Relaxed structures: PbSrHfSnO6

In PbSrHfSnO6, every Hf atom was replaced by Ti or Zr. Each began in the structure of PbSrHfSnO6, and the atoms and the lattice relaxed within its symmetry.

PbSrHfSnO6 (P4/mmm), unstable to distortion according to a learned potential, relaxed in PBEsol (Quantum ESPRESSO):
{"group": "P4/mmm", "cell": {"a": 4.097, "c": 16.305}, "sites": [["Hf", "2g", 0, 0, 0.1253], ["O", "1a", 0, 0, 0], ["O", "1b", 0, 0, 0.5], ["O", "2g", 0, 0, 0.2521], ["O", "4i", 0, 0.5, 0.1225], ["O", "4i", 0, 0.5, 0.3776], ["Pb", "2h", 0.5, 0.5, 0.2529], ["Sn", "2g", 0, 0, 0.3758], ["Sr", "1c", 0.5, 0.5, 0], ["Sr", "1d", 0.5, 0.5, 0.5]]}

PbSrHfSnO6 (P4/mmm), unstable to distortion according to a learned potential, relaxed in PBE (CP2K):
{"group": "P4/mmm", "cell": {"a": 4.147, "c": 16.516}, "sites": [["Hf", "2g", 0, 0, 0.124], ["O", "1a", 0, 0, 0], ["O", "1b", 0, 0, 0.5], ["O", "2g", 0, 0, 0.2495], ["O", "4i", 0, 0.5, 0.1214], ["O", "4i", 0, 0.5, 0.3763], ["Pb", "2h", 0.5, 0.5, 0.2503], ["Sn", "2g", 0, 0, 0.3746], ["Sr", "1c", 0.5, 0.5, 0], ["Sr", "1d", 0.5, 0.5, 0.5]]}

PbSrTiSnO6 (P4/mmm), unstable to distortion according to a learned potential, relaxed in PBE (CP2K):
{"group": "P4/mmm", "cell": {"a": 4.063, "c": 16.186}, "sites": [["O", "1a", 0, 0, 0], ["O", "1b", 0, 0, 0.5], ["O", "2g", 0, 0, 0.2399], ["O", "4i", 0, 0.5, 0.118], ["O", "4i", 0, 0.5, 0.3725], ["Pb", "2h", 0.5, 0.5, 0.2393], ["Sn", "2g", 0, 0, 0.3708], ["Sr", "1c", 0.5, 0.5, 0], ["Sr", "1d", 0.5, 0.5, 0.5], ["Ti", "2g", 0, 0, 0.1201]]}

PbSrZrSnO6 (P4/mmm), unstable to distortion according to a learned potential, relaxed in PBE (CP2K):
{"group": "P4/mmm", "cell": {"a": 4.18, "c": 16.618}, "sites": [["O", "1a", 0, 0, 0], ["O", "1b", 0, 0, 0.5], ["O", "2g", 0, 0, 0.2524], ["O", "4i", 0, 0.5, 0.122], ["O", "4i", 0, 0.5, 0.3776], ["Pb", "2h", 0.5, 0.5, 0.2531], ["Sn", "2g", 0, 0, 0.3759], ["Sr", "1c", 0.5, 0.5, 0], ["Sr", "1d", 0.5, 0.5, 0.5], ["Zr", "2g", 0, 0, 0.1251]]}

PbSrTiSnO6 (P4/mmm), held on the lattice of PbSrHfSnO6, relaxed in PBEsol (Quantum ESPRESSO):
{"group": "P4/mmm", "cell": {"a": 4.097, "c": 16.305}, "sites": [["O", "1a", 0, 0, 0], ["O", "1b", 0, 0, 0.5], ["O", "2g", 0, 0, 0.2399], ["O", "4i", 0, 0.5, 0.1184], ["O", "4i", 0, 0.5, 0.3723], ["Pb", "2h", 0.5, 0.5, 0.2386], ["Sn", "2g", 0, 0, 0.3708], ["Sr", "1c", 0.5, 0.5, 0], ["Sr", "1d", 0.5, 0.5, 0.5], ["Ti", "2g", 0, 0, 0.1204]]}

PbSrTiSnO6 (P4/mmm), held on the lattice of PbSrHfSnO6, relaxed in PBE (CP2K):
{"group": "P4/mmm", "cell": {"a": 4.147, "c": 16.516}, "sites": [["O", "1a", 0, 0, 0], ["O", "1b", 0, 0, 0.5], ["O", "2g", 0, 0, 0.2384], ["O", "4i", 0, 0.5, 0.1177], ["O", "4i", 0, 0.5, 0.3719], ["Pb", "2h", 0.5, 0.5, 0.2374], ["Sn", "2g", 0, 0, 0.3703], ["Sr", "1c", 0.5, 0.5, 0], ["Sr", "1d", 0.5, 0.5, 0.5], ["Ti", "2g", 0, 0, 0.1197]]}
